Relaxed structures: Fe5Al8

In Fe5Al8, one Fe atom in 10 (12-fold site) was replaced by Ti or Pd. All runs used one cell of 26 atoms, in which the atoms and the lattice relaxed.

Fe5Al8 (I-43m), spin-polarized, relaxed in LDA (our DFT code):
{"group": "I-43m", "cell": {"a": 8.624}, "sites": [["Al", "8c", 0.1056, 0.1056, 0.1056], ["Al", "24g", 0.0402, 0.3107, 0.3107], ["Fe", "8c", 0.1687, 0.1687, 0.8313], ["Fe", "12e", 0, 0, 0.3606]]}

Fe5Al8 (I-43m), spin-polarized, relaxed in HSE03 (our DFT code) (doubtful):
{"group": "I-43m", "cell": {"a": 8.994}, "sites": [["Al", "8c", 0.1052, 0.1052, 0.1052], ["Al", "24g", 0.0382, 0.3118, 0.3118], ["Fe", "8c", 0.1671, 0.1671, 0.8329], ["Fe", "12e", 0, 0, 0.3529]]}

Ti substituting for Fe (12-fold site) in Fe5Al8 (I-43m), 1 in 10, spin-polarized, relaxed in r2SCAN (our DFT code):
{"group": "R3m", "cell": {"a": 12.784, "c": 7.474}, "sites": [["Al", "3a", 0, 0, 0.7554], ["Al", "9b", 0.103, 0.2059, 0.5541], ["Al", "9b", 0.1359, 0.068, 0.0609], ["Al", "9b", 0.2152, 0.4304, 0.0455], ["Al", "18c", 0.0393, 0.3485, 0.7205], ["Fe", "9b", 0.0911, 0.5456, 0.8951], ["Fe", "9b", 0.111, 0.5555, 0.5558], ["Fe", "9b", 0.2176, 0.4353, 0.4058], ["Ti", "3a", 0, 0, 0.37]]}

Ti substituting for Fe (12-fold site) in Fe5Al8 (I-43m), 1 in 10, spin-polarized, relaxed in PBEsol (VASP):
{"group": "R3m", "cell": {"a": 12.551, "c": 7.466}, "sites": [["Al", "3a", 0, 0, 0.7516], ["Al", "9b", 0.1025, 0.205, 0.5557], ["Al", "9b", 0.1382, 0.0691, 0.0528], ["Al", "9b", 0.214, 0.428, 0.0491], ["Al", "18c", 0.0386, 0.3482, 0.7208], ["Fe", "9b", 0.102, 0.551, 0.8997], ["Fe", "9b", 0.1094, 0.5547, 0.5532], ["Fe", "9b", 0.2142, 0.4284, 0.4143], ["Ti", "3a", 0, 0, 0.3491]]}

Ti substituting for Fe (12-fold site) in Fe5Al8 (I-43m), 1 in 10, spin-polarized, relaxed in LDA (our DFT code):
{"group": "R3m", "cell": {"a": 12.401, "c": 7.386}, "sites": [["Al", "3a", 0, 0, 0.7512], ["Al", "9b", 0.1034, 0.2068, 0.5563], ["Al", "9b", 0.1398, 0.0699, 0.049], ["Al", "9b", 0.2141, 0.4283, 0.0488], ["Al", "18c", 0.0372, 0.3472, 0.7256], ["Fe", "9b", 0.1043, 0.5522, 0.8991], ["Fe", "9b", 0.1084, 0.5542, 0.5547], ["Fe", "9b", 0.2146, 0.4291, 0.4079], ["Ti", "3a", 0, 0, 0.3482]]}

Ti substituting for Fe (12-fold site) in Fe5Al8 (I-43m), 1 in 10, spin-polarized, relaxed in HSE06 (our DFT code):
{"group": "R3m", "cell": {"a": 13.04, "c": 7.534}, "sites": [["Al", "3a", 0, 0, 0.7551], ["Al", "9b", 0.103, 0.206, 0.5528], ["Al", "9b", 0.1357, 0.0678, 0.062], ["Al", "9b", 0.2156, 0.4312, 0.049], ["Al", "18c", 0.0401, 0.3488, 0.718], ["Fe", "9b", 0.0939, 0.5469, 0.8949], ["Fe", "9b", 0.1103, 0.5551, 0.5565], ["Fe", "9b", 0.2183, 0.4366, 0.4061], ["Ti", "3a", 0, 0, 0.3732]]}

Ti substituting for Fe (12-fold site) in Fe5Al8 (I-43m), 1 in 10, spin-polarized, relaxed in HSE03 (our DFT code):
{"group": "R3m", "cell": {"a": 13.047, "c": 7.537}, "sites": [["Al", "3a", 0, 0, 0.7551], ["Al", "9b", 0.1031, 0.2061, 0.5528], ["Al", "9b", 0.1355, 0.0678, 0.0621], ["Al", "9b", 0.2156, 0.4311, 0.0491], ["Al", "18c", 0.0403, 0.3489, 0.7178], ["Fe", "9b", 0.0938, 0.5469, 0.8948], ["Fe", "9b", 0.1104, 0.5552, 0.5564], ["Fe", "9b", 0.2182, 0.4365, 0.4064], ["Ti", "3a", 0, 0, 0.3731]]}

Pd substituting for Fe (12-fold site) in Fe5Al8 (I-43m), 1 in 10, spin-polarized, relaxed in r2SCAN (our DFT code):
{"group": "R3m", "cell": {"a": 12.542, "c": 7.568}, "sites": [["Al", "3a", 0, 0, 0.7669], ["Al", "9b", 0.1005, 0.201, 0.5559], ["Al", "9b", 0.1405, 0.0702, 0.0613], ["Al", "9b", 0.2179, 0.4357, 0.0509], ["Al", "18c", 0.034, 0.3463, 0.7112], ["Fe", "9b", 0.0864, 0.5432, 0.898], ["Fe", "9b", 0.1109, 0.2218, 0.8862], ["Fe", "9b", 0.2148, 0.4295, 0.4192], ["Pd", "3a", 0, 0, 0.3516]]}

Pd substituting for Fe (12-fold site) in Fe5Al8 (I-43m), 1 in 10, spin-polarized, relaxed in PBEsol (VASP):
{"group": "R3m", "cell": {"a": 12.467, "c": 7.533}, "sites": [["Al", "3a", 0, 0, 0.7682], ["Al", "9b", 0.0998, 0.1997, 0.5562], ["Al", "9b", 0.1409, 0.0704, 0.0595], ["Al", "9b", 0.2172, 0.4344, 0.0498], ["Al", "18c", 0.0341, 0.3457, 0.7123], ["Fe", "9b", 0.0869, 0.5435, 0.8999], ["Fe", "9b", 0.1103, 0.5552, 0.5534], ["Fe", "9b", 0.2147, 0.4294, 0.4169], ["Pd", "3a", 0, 0, 0.3509]]}

Pd substituting for Fe (12-fold site) in Fe5Al8 (I-43m), 1 in 10, spin-polarized, relaxed in LDA (our DFT code):
{"group": "R3m", "cell": {"a": 12.323, "c": 7.453}, "sites": [["Al", "3a", 0, 0, 0.7681], ["Al", "9b", 0.0999, 0.1997, 0.5563], ["Al", "9b", 0.141, 0.0705, 0.0585], ["Al", "9b", 0.217, 0.434, 0.049], ["Al", "18c", 0.0342, 0.3456, 0.7136], ["Fe", "9b", 0.0872, 0.5436, 0.9002], ["Fe", "9b", 0.1101, 0.555, 0.5532], ["Fe", "9b", 0.2148, 0.4297, 0.416], ["Pd", "3a", 0, 0, 0.3508]]}

Pd substituting for Fe (12-fold site) in Fe5Al8 (I-43m), 1 in 10, spin-polarized, relaxed in HSE06 (our DFT code) (doubtful):
{"group": "R3m", "cell": {"a": 12.878, "c": 7.6}, "sites": [["Al", "3a", 0, 0, 0.7579], ["Al", "9b", 0.1038, 0.2075, 0.5527], ["Al", "9b", 0.1357, 0.0679, 0.0585], ["Al", "9b", 0.2177, 0.4353, 0.0409], ["Al", "18c", 0.039, 0.35, 0.7252], ["Fe", "9b", 0.0903, 0.5451, 0.8903], ["Fe", "9b", 0.1098, 0.2195, 0.8856], ["Fe", "9b", 0.2145, 0.429, 0.4124], ["Pd", "3a", 0, 0, 0.3701]]}

Pd substituting for Fe (12-fold site) in Fe5Al8 (I-43m), 1 in 10, spin-polarized, relaxed in HSE03 (our DFT code) (doubtful):
{"group": "R3m", "cell": {"a": 12.884, "c": 7.608}, "sites": [["Al", "3a", 0, 0, 0.7585], ["Al", "9b", 0.1035, 0.207, 0.5531], ["Al", "9b", 0.136, 0.068, 0.0587], ["Al", "9b", 0.2177, 0.4354, 0.0419], ["Al", "18c", 0.0388, 0.3498, 0.7239], ["Fe", "9b", 0.0903, 0.5451, 0.8908], ["Fe", "9b", 0.1099, 0.2197, 0.886], ["Fe", "9b", 0.2144, 0.4289, 0.4127], ["Pd", "3a", 0, 0, 0.3685]]}
